Relaxed structures: Cd3Zn2S5

Films of Cd3Zn2S5 with (010) faces were cut to different thicknesses. Each has the bulk's composition, and bare surfaces. Indices refer to the conventional cell of the ordered crystal (Cm). The in-plane lattice was held at the bulk's, and all atoms relaxed.

The (010) surface of Cd3Zn2S5 (Cm), 4.0 Å film, relaxed in PBE:
20
Lattice="12.2112 0 0 -2.8113 9.5466 0 0 0 15.0156" pbc="T T F"
S -0.151 4.406 6.053
S 10.684 0.476 6.259
S 1.193 8.368 6.357
S 6.426 6.089 6.529
S 5.059 2.5 6.592
Cd 10.384 2.833 7.008
Cd -0.54 6.681 6.966
Zn 3.549 0.884 7.215
Cd 6.243 8.459 7.306
Zn 4.857 4.651 7.368
Zn -2.655 9.424 7.648
Cd 1.543 3.686 7.709
Zn 8.249 5.657 7.801
Cd 2.872 7.606 8.008
Cd 6.971 1.908 8.05
S 9.759 7.273 8.424
S 1.726 1.316 8.487
S 8.704 3.595 8.659
S 3.173 5.249 8.757
S 4.549 9.179 8.963

The (010) surface of Cd3Zn2S5 (Cm), 6.0 Å film, relaxed in PBE:
30
Lattice="12.2112 0 0 -2.8113 9.5466 0 0 0 17.0313" pbc="T T F"
S -0.006 4.386 6.28
S 1.175 8.354 6.339
S 11.014 0.411 6.433
S 5.14 2.454 6.379
S 6.694 5.965 6.471
Cd 10.4 2.784 6.8
Cd -0.636 6.724 6.803
Cd 6.328 8.388 6.821
Zn 3.518 0.951 6.94
Zn 4.901 4.639 6.96
Zn 12.062 0.012 8.516
S 1.859 1.378 8.516
Cd 6.527 2.011 8.516
S 8.654 3.457 8.516
Cd 1.178 3.888 8.516
S 3.316 5.326 8.516
Zn 7.871 5.703 8.516
S 9.761 7.215 8.516
Cd 2.436 7.789 8.516
S 4.597 9.149 8.516
Zn 3.518 0.951 10.091
Zn 4.901 4.639 10.071
Cd 10.4 2.784 10.232
Cd -0.636 6.724 10.228
Cd 6.328 8.388 10.21
S 11.014 0.411 10.598
S 6.694 5.965 10.56
S 5.14 2.454 10.652
S 1.175 8.354 10.692
S -0.006 4.386 10.752

The (010) surface of Cd3Zn2S5 (Cm), 8.1 Å film, relaxed in PBE:
40
Lattice="12.2112 0 0 -2.8113 9.5466 0 0 0 19.0469" pbc="T T F"
S -0.015 4.375 6.213
S 1.169 8.345 6.28
S 11.021 0.432 6.421
S 5.099 2.466 6.35
S 6.69 5.981 6.469
Cd 10.428 2.79 6.927
Cd -0.591 6.693 6.894
Zn 3.558 0.911 7.026
Cd 6.383 8.393 6.956
Zn 4.948 4.63 7.067
Cd 6.586 1.992 8.339
Cd 1.296 3.814 8.299
Cd 2.541 7.706 8.302
Zn 12.15 0.001 8.407
Zn 7.943 5.722 8.419
S 1.932 1.326 8.607
S 8.664 3.473 8.572
S 3.38 5.281 8.616
S 9.812 7.215 8.555
S 4.622 9.145 8.577
S 10.892 0.507 10.431
S 6.632 6.099 10.44
S 5.112 2.442 10.492
S -0.078 4.371 10.47
S 1.153 8.246 10.475
Zn 3.243 0.949 10.628
Zn 4.639 4.774 10.64
Cd 10.052 2.932 10.745
Cd -0.925 6.766 10.708
Cd 5.996 8.587 10.748
Zn 8.258 5.684 12.021
Zn -2.563 9.404 11.98
Cd 1.683 3.62 12.091
Cd 2.916 7.564 12.12
Cd 6.921 1.92 12.153
S 1.99 1.207 12.578
S 3.51 5.206 12.626
S 9.799 7.24 12.697
S 8.68 3.572 12.767
S 4.685 9.148 12.834
